Relaxed structures: NaYS2

In NaYS2, one Y atom in 7 was replaced by Mg or Bi. All runs used one cell of 28 atoms, in which the atoms and the lattice relaxed.

Mg substituting for Y in NaYS2 (R-3m), 1 in 7, relaxed in PBE (VASP):
{"group": "R-3", "cell": {"a": 10.459, "c": 20.01}, "sites": [["Mg", "3a", 0, 0, 0], ["Na", "3b", 0, 0, 0.5], ["Na", "18f", 0.0444, 0.8092, 0.1662], ["S", "6c", 0, 0, 0.2584], ["S", "18f", 0.0463, 0.8133, 0.925], ["S", "18f", 0.0489, 0.8103, 0.4093], ["Y", "18f", 0.0512, 0.8086, 0.6666]]}

Bi substituting for Y in NaYS2 (R-3m), 1 in 7, relaxed in PBE (VASP):
{"group": "R-3", "cell": {"a": 10.575, "c": 20.065}, "sites": [["Bi", "3a", 0, 0, 0], ["Na", "3b", 0, 0, 0.5], ["Na", "18f", 0.0512, 0.8132, 0.1659], ["S", "6c", 0, 0, 0.2578], ["S", "18f", 0.0462, 0.8088, 0.4086], ["S", "18f", 0.0493, 0.8048, 0.9232], ["Y", "18f", 0.0467, 0.8095, 0.6668]]}
